Crystal record: Pt4InGa (P-6m2)

Pt4InGa was modelled from Ni4InGa (P-6m2; itself made from Ni2In by substitution) by replacing Ni by Pt.

We optimised the atoms and lattice with plane-wave LDA in Quantum ESPRESSO, keeping the symmetry. For comparison we relaxed it with the machine-learned potential MACE-MPA-0.

Computing times, on virtual CPUs of a shared server
Method | k-points | One run
LDA (Quantum ESPRESSO) | 10×10×7 | 74 s on 6 CPUs
MS2 (VASP) | 10×10×7 | not given
MACE-MPA-0 | n/a | under 1 s on 1 CPU
One run is the wall time to compute the 6-atom cell from scratch, at fixed geometry with those k-points, plus any analysis of its bands, orbitals and charges, which differs between methods.

A machine-learned potential finds that this structure, once disturbed, distorts and gains at least 55 meV per atom. The density of states is a broadened average over interpolated bands, and can be 20% or more from the value at the Fermi level itself.

Method | Formation energy (eV/atom) | Volume per atom (Å³) | Bulk modulus (GPa) | Density of states at E_F (states/eV per atom)
LDA | −0.396 | 15.36 | n/a | 0.29
MACE-MPA-0 | −0.395 | 16.28 | 188 | n/a

It has no band gap in LDA, and the states at the Fermi level are mainly Pt d.

At 0 K, MACE-MPA-0 finds a vibration that is very soft or unstable.

The crystal is hexagonal (P-6m2). Its primitive cell in JSON:
{"lattice_angstrom": [[4.3833, 0.0, 0.0], [-2.1916, 3.796, 0.0], [0.0, 0.0, 5.538]], "species": ["Pt", "Pt", "Pt", "Pt", "Ga", "In"], "fractional": [[0.0, 0.0, 0.246], [0.0, 0.0, 0.754], [0.6667, 0.3333, 0.5], [0.3333, 0.6667, 0.0], [0.6667, 0.3333, 0.0], [0.3333, 0.6667, 0.5]]}